Relaxed structures: HfWSi2C4

In HfWSi2C4, one Si atom in 8 (site 1 of 2) was replaced by Al, Ga or In. All runs used one cell of 32 atoms, in which the atoms and the lattice relaxed.

HfWSi2C4 (P3m1), relaxed in r2SCAN+SOC:
{"group": "P3m1", "cell": {"a": 3.204, "c": 11.023}, "sites": [["C", "1a", 0, 0, 0.2483], ["C", "1b", "1/3", "2/3", 0.7655], ["C", "1c", "2/3", "1/3", 0.0233], ["C", "1c", "2/3", "1/3", 0.4735], ["Hf", "1c", "2/3", "1/3", 0.677], ["Si", "1a", 0, 0, 0.4247], ["Si", "1c", "2/3", "1/3", 0.198], ["W", "1b", "1/3", "2/3", 0.9416]]}

Al substituting for Si (site 1 of 2) in HfWSi2C4 (P3m1), 1 in 8, relaxed in r2SCAN:
{"group": "P3m1", "cell": {"a": 6.472, "c": 10.935}, "sites": [["Al", "1a", 0, 0, 0.4281], ["C", "1a", 0, 0, 0.2412], ["C", "1b", "1/3", "2/3", 0.0207], ["C", "1b", "1/3", "2/3", 0.4747], ["C", "1c", "2/3", "1/3", 0.7661], ["C", "3d", 0.1664, 0.3329, 0.7648], ["C", "3d", 0.3339, 0.1669, 0.0194], ["C", "3d", 0.3477, 0.1738, 0.4773], ["C", "3d", 0.5, 0, 0.2477], ["Hf", "1b", "1/3", "2/3", 0.6775], ["Hf", "3d", 0.3345, 0.1673, 0.6757], ["Si", "1b", "1/3", "2/3", 0.1992], ["Si", "3d", 0.3315, 0.1657, 0.1986], ["Si", "3d", 0.5026, 0.0051, 0.4271], ["W", "1c", "2/3", "1/3", 0.9424], ["W", "3d", 0.1667, 0.3334, 0.942]]}

Al substituting for Si (site 1 of 2) in HfWSi2C4 (P3m1), 1 in 8, relaxed in PBEsol:
{"group": "P3m1", "cell": {"a": 6.438, "c": 10.931}, "sites": [["Al", "1a", 0, 0, 0.4288], ["C", "1a", 0, 0, 0.2416], ["C", "1b", "1/3", "2/3", 0.0214], ["C", "1b", "1/3", "2/3", 0.4742], ["C", "1c", "2/3", "1/3", 0.7662], ["C", "3d", 0.0001, 0.5, 0.2479], ["C", "3d", 0.1664, 0.3328, 0.7645], ["C", "3d", 0.3335, 0.1668, 0.0206], ["C", "3d", 0.348, 0.174, 0.4771], ["Hf", "1b", "1/3", "2/3", 0.6764], ["Hf", "3d", 0.3347, 0.1674, 0.6747], ["Si", "1b", "1/3", "2/3", 0.1995], ["Si", "3d", 0.3318, 0.1659, 0.1993], ["Si", "3d", 0.5021, 0.0042, 0.4271], ["W", "1c", "2/3", "1/3", 0.942], ["W", "3d", 0.1667, 0.3333, 0.9413]]}

Al substituting for Si (site 1 of 2) in HfWSi2C4 (P3m1), 1 in 8, relaxed in r2SCAN+SOC:
{"group": "P3m1", "cell": {"a": 6.467, "c": 10.936}, "sites": [["Al", "1a", 0, 0, 0.4282], ["C", "1a", 0, 0, 0.2413], ["C", "1b", "1/3", "2/3", 0.0209], ["C", "1b", "1/3", "2/3", 0.4749], ["C", "1c", "2/3", "1/3", 0.7659], ["C", "3d", 0.1664, 0.3328, 0.7644], ["C", "3d", 0.3338, 0.1669, 0.0197], ["C", "3d", 0.3477, 0.1738, 0.4775], ["C", "3d", 0.5, 0, 0.2478], ["Hf", "1b", "1/3", "2/3", 0.6775], ["Hf", "3d", 0.3345, 0.1673, 0.6757], ["Si", "1b", "1/3", "2/3", 0.1993], ["Si", "3d", 0.3315, 0.1657, 0.1987], ["Si", "3d", 0.5025, 0.0051, 0.4272], ["W", "1c", "2/3", "1/3", 0.9421], ["W", "3d", 0.1667, 0.3334, 0.9416]]}

Ga substituting for Si (site 1 of 2) in HfWSi2C4 (P3m1), 1 in 8, relaxed in r2SCAN:
{"group": "P3m1", "cell": {"a": 6.478, "c": 10.936}, "sites": [["C", "1a", 0, 0, 0.2412], ["C", "1b", "1/3", "2/3", 0.02], ["C", "1b", "1/3", "2/3", 0.4742], ["C", "1c", "2/3", "1/3", 0.767], ["C", "3d", 0.0002, 0.5001, 0.2474], ["C", "3d", 0.1666, 0.3332, 0.7644], ["C", "3d", 0.3334, 0.1667, 0.0195], ["C", "3d", 0.3527, 0.1763, 0.478], ["Ga", "1a", 0, 0, 0.4319], ["Hf", "1b", "1/3", "2/3", 0.6771], ["Hf", "3d", 0.3352, 0.1676, 0.6762], ["Si", "1b", "1/3", "2/3", 0.1985], ["Si", "3d", 0.332, 0.166, 0.1982], ["Si", "3d", 0.5024, 0.0049, 0.4264], ["W", "1c", "2/3", "1/3", 0.943], ["W", "3d", 0.1666, 0.3332, 0.9417]]}

Ga substituting for Si (site 1 of 2) in HfWSi2C4 (P3m1), 1 in 8, relaxed in PBEsol:
{"group": "P3m1", "cell": {"a": 6.443, "c": 10.93}, "sites": [["C", "1a", 0, 0, 0.2422], ["C", "1b", "1/3", "2/3", 0.0206], ["C", "1b", "1/3", "2/3", 0.4736], ["C", "1c", "2/3", "1/3", 0.7671], ["C", "3d", 0.0004, 0.5002, 0.2475], ["C", "3d", 0.1666, 0.3332, 0.7641], ["C", "3d", 0.3329, 0.1664, 0.0208], ["C", "3d", 0.3524, 0.1762, 0.4775], ["Ga", "1a", 0, 0, 0.4328], ["Hf", "1b", "1/3", "2/3", 0.6759], ["Hf", "3d", 0.3354, 0.1677, 0.6752], ["Si", "1b", "1/3", "2/3", 0.1987], ["Si", "3d", 0.3323, 0.1661, 0.199], ["Si", "3d", 0.502, 0.0039, 0.4263], ["W", "1c", "2/3", "1/3", 0.9427], ["W", "3d", 0.1665, 0.333, 0.9411]]}

Ga substituting for Si (site 1 of 2) in HfWSi2C4 (P3m1), 1 in 8, relaxed in r2SCAN+SOC:
{"group": "P3m1", "cell": {"a": 6.473, "c": 10.936}, "sites": [["C", "1a", 0, 0, 0.2413], ["C", "1b", "1/3", "2/3", 0.0203], ["C", "1b", "1/3", "2/3", 0.4744], ["C", "1c", "2/3", "1/3", 0.7668], ["C", "3d", 0.0002, 0.5001, 0.2475], ["C", "3d", 0.1665, 0.3331, 0.764], ["C", "3d", 0.3332, 0.1666, 0.0197], ["C", "3d", 0.3527, 0.1763, 0.4782], ["Ga", "1a", 0, 0, 0.4319], ["Hf", "1b", "1/3", "2/3", 0.6771], ["Hf", "3d", 0.3352, 0.1676, 0.6762], ["Si", "1b", "1/3", "2/3", 0.1985], ["Si", "3d", 0.332, 0.166, 0.1983], ["Si", "3d", 0.5024, 0.0048, 0.4265], ["W", "1c", "2/3", "1/3", 0.9428], ["W", "3d", 0.1666, 0.3332, 0.9414]]}

In substituting for Si (site 1 of 2) in HfWSi2C4 (P3m1), 1 in 8, relaxed in r2SCAN:
{"group": "P3m1", "cell": {"a": 6.534, "c": 10.951}, "sites": [["C", "1a", 0, 0, 0.2331], ["C", "1b", "1/3", "2/3", 0.0192], ["C", "1b", "1/3", "2/3", 0.4742], ["C", "1c", "2/3", "1/3", 0.7692], ["C", "3d", 0.1673, 0.3345, 0.7641], ["C", "3d", 0.3331, 0.1665, 0.0168], ["C", "3d", 0.371, 0.1855, 0.4828], ["C", "3d", 0.5001, 0.0002, 0.2468], ["Hf", "1b", "1/3", "2/3", 0.6777], ["Hf", "3d", 0.3367, 0.1683, 0.6793], ["In", "1a", 0, 0, 0.436], ["Si", "1b", "1/3", "2/3", 0.1977], ["Si", "3d", 0.3329, 0.1665, 0.1947], ["Si", "3d", 0.5035, 0.007, 0.4264], ["W", "1c", "2/3", "1/3", 0.9436], ["W", "3d", 0.1671, 0.3342, 0.9414]]}

In substituting for Si (site 1 of 2) in HfWSi2C4 (P3m1), 1 in 8, relaxed in PBEsol:
{"group": "P3m1", "cell": {"a": 6.499, "c": 10.942}, "sites": [["C", "1a", 0, 0, 0.2344], ["C", "1b", "1/3", "2/3", 0.0196], ["C", "1b", "1/3", "2/3", 0.473], ["C", "1c", "2/3", "1/3", 0.7695], ["C", "3d", 0.1675, 0.3349, 0.7637], ["C", "3d", 0.3322, 0.1661, 0.018], ["C", "3d", 0.3709, 0.1855, 0.4826], ["C", "3d", 0.5001, 0.0002, 0.2469], ["Hf", "1b", "1/3", "2/3", 0.6761], ["Hf", "3d", 0.3371, 0.1685, 0.6786], ["In", "1a", 0, 0, 0.437], ["Si", "1b", "1/3", "2/3", 0.1979], ["Si", "3d", 0.3334, 0.1667, 0.1956], ["Si", "3d", 0.5027, 0.0055, 0.426], ["W", "1c", "2/3", "1/3", 0.9436], ["W", "3d", 0.1671, 0.3341, 0.9408]]}

In substituting for Si (site 1 of 2) in HfWSi2C4 (P3m1), 1 in 8, relaxed in r2SCAN+SOC:
{"group": "P3m1", "cell": {"a": 6.529, "c": 10.951}, "sites": [["C", "1a", 0, 0, 0.2332], ["C", "1b", "1/3", "2/3", 0.0195], ["C", "1b", "1/3", "2/3", 0.4744], ["C", "1c", "2/3", "1/3", 0.7691], ["C", "3d", 0.1672, 0.3344, 0.7637], ["C", "3d", 0.3329, 0.1665, 0.017], ["C", "3d", 0.3709, 0.1855, 0.483], ["C", "3d", 0.5001, 0.0003, 0.2469], ["Hf", "1b", "1/3", "2/3", 0.6777], ["Hf", "3d", 0.3367, 0.1683, 0.6793], ["In", "1a", 0, 0, 0.4361], ["Si", "1b", "1/3", "2/3", 0.1978], ["Si", "3d", 0.333, 0.1665, 0.1949], ["Si", "3d", 0.5034, 0.0069, 0.4264], ["W", "1c", "2/3", "1/3", 0.9434], ["W", "3d", 0.1672, 0.3343, 0.9411]]}
